Computed properties of Pb2FeMoO6 (I4/m)

This crystal was derived from Sr2FeMoO6 (I4/m) by replacing Sr by Pb.

VASP relaxed the cell in r2SCAN, with PBE PAW potentials (O, Fe, Mo_sv, Pb_d), a 520 eV cutoff, Gaussian smearing of 0.1 eV. A copy was also relaxed with PBEsol (VASP) and the machine-learned potential MACE-MPA-0.

Computing times, on virtual CPUs of a shared Intel Xeon server
Method | k-points | One run
r2SCAN (VASP) | 8×8×8 | not given
r2SCAN (GPAW) | 8×8×8 | 18 min on 8 CPUs
PBEsol (VASP) | 8×8×8 | not given
mBEEF (VASP) | 8×8×8 | not given
HSE06 (VASP) | 5×5×5 | not given
MACE-MPA-0 | n/a | under 1 s on 1 CPU
PBEsol+DMFT (w2dynamics) | 8×8×8 | not given
One run is the wall time to compute the 10-atom cell from scratch, at fixed geometry with those k-points, plus any analysis of its bands, orbitals and charges, which differs between methods. DMFT's k-points and times are for primitive cells, which can have fewer atoms, and one run covers its bands and all the iterations of its loop.

A machine-learned potential finds that this structure, once disturbed, distorts and gains at least 8 meV per atom. r2SCAN often misses the gap of magnetic compounds like this one. The density of states is a broadened average over interpolated bands, and can be 20% or more from the value at the Fermi level itself. The spins were started parallel, and another order may lie lower.

Formation energy (eV/atom): r2SCAN gives −1.709, PBEsol gives −1.542
Spin moment per atom (μB): r2SCAN gives 0.40, PBEsol gives 0.40
Volume per atom (Å³): r2SCAN gives 12.54, PBEsol gives 12.36, MACE-MPA-0 gives 13.16
Density of states at E_F (states/eV per atom): r2SCAN gives 0.20, PBEsol gives 0.21

It has no band gap in r2SCAN, and the states at the Fermi level are mainly Mo d and Fe d. Dynamical mean-field theory (PBEsol+DMFT in w2dynamics; U = 7.2 eV and J = 0.82 eV on Fe d; U = 3.7 eV and J = 0.53 eV on Mo d; a static U of 8 eV on O p) describes the paramagnet at 600 K. Such results depend on U and J, and some true Mott insulators stay metals. The paramagnet is a metal whose carriers scatter off the localised d electrons of Fe, so no mass enhancement is given. It has unscreened d moments of up to 4.7 μB.

At 0 K, MACE-MPA-0 finds it unstable, with imaginary vibration at the zone centre (down to 68i cm⁻¹).

data_Pb2FeMoO6
_symmetry_space_group_name_H-M 'I4/m'
_symmetry_Int_Tables_number 87
_cell_length_a 5.597
_cell_length_b 5.597
_cell_length_c 8.009
_cell_angle_alpha 90
_cell_angle_beta 90
_cell_angle_gamma 90
loop_
_atom_site_label
_atom_site_fract_x
_atom_site_fract_y
_atom_site_fract_z
O1 0 0 0.2563
O2 0.2883 0.2238 0
Fe1 0 0 0
Pb1 0 0.5 0.25
Mo1 0 0 0.5